Relaxed structures: SiC

The crystal structure of SiC was changed from Cm to P63mc or zinc blende. The composition was held, and the atoms and the lattice relaxed within each structure's symmetry.

SiC (Cm), relaxed in PBE (GPAW):
{"group": "Cm", "cell": {"a": 17.114, "b": 2.965, "c": 4.357, "beta": 104.11}, "sites": [["C", "2a", 0.0195, 0, 0.5495], ["C", "2a", 0.0943, 0.5, 0.0496], ["C", "2a", 0.097, 0, 0.8412], ["C", "2a", 0.1728, 0, 0.6968], ["C", "2a", 0.4137, 0, 0.9444], ["Si", "2a", 0.0085, 0.5, 0.2721], ["Si", "2a", 0.1755, 0.5, 0.4351], ["Si", "2a", 0.2932, 0, 0.9182], ["Si", "2a", 0.3009, 0.5, 0.342], ["Si", "2a", 0.4246, 0.5, 0.7012]]}
